Relaxed structures: Ba2NbTiO6

One point defect at a time was put into Ba2NbTiO6: O vacancy (next to 1 Nb and 1 Ti); Ba vacancy; O interstitial. The perfect cell has 30 atoms. Its lattice was held, and the atoms relaxed.

Ba2NbTiO6 (P4/mmm), relaxed in PBEsol (Quantum ESPRESSO):
{"group": "P4/mmm", "cell": {"a": 4.034, "c": 8.056}, "sites": [["Ba", "2h", 0.5, 0.5, 0.2607], ["Nb", "1a", 0, 0, 0], ["O", "2e", 0, 0.5, 0.5], ["O", "2f", 0, 0.5, 0], ["O", "2g", 0, 0, 0.2505], ["Ti", "1b", 0, 0, 0.5]]}

A neutral O interstitial in Ba2NbTiO6 (P4/mmm), 30-atom cell, relaxed in PBEsol (Quantum ESPRESSO):
31
Lattice="-4.0341 -4.0341 0 0 0 -8.056 8.0682 -4.0341 0" pbc="T T T"
O 3.951 -6.068 -7.779
O 6.056 -4.185 -7.779
O -2.025 -4.067 -7.779
Nb 4.023 -4.068 -7.779
O 1.992 -3.948 -7.779
Nb 0.009 -3.791 -7.779
O 4.097 -2.076 -7.779
Nb -0.023 -0.304 -7.779
O -0.01 -2.052 -6.719
O 4.018 -4.082 -5.772
O 3.991 -7.966 -5.72
Ba 1.995 -6.074 -5.735
O 0.041 -4.211 -5.717
Ba 5.863 -6.109 -5.641
Ba 2.175 -1.999 -5.628
O 3.953 -6.099 -3.751
O -1.954 -4.064 -3.751
O 2.051 -4.059 -3.751
O 6.052 -4.124 -3.751
Ti 3.977 -4.032 -3.751
Ti 7.946 -4.036 -3.751
Ti -0.008 -3.929 -3.751
O 4.12 -2.177 -3.751
O 0.017 -2.068 -3.751
Ba 5.863 -6.109 -1.86
Ba 2.175 -1.999 -1.873
O 3.991 -7.966 -1.782
Ba 1.995 -6.074 -1.766
O 0.041 -4.211 -1.785
O 4.018 -4.082 -1.73
O -0.01 -2.052 -0.783
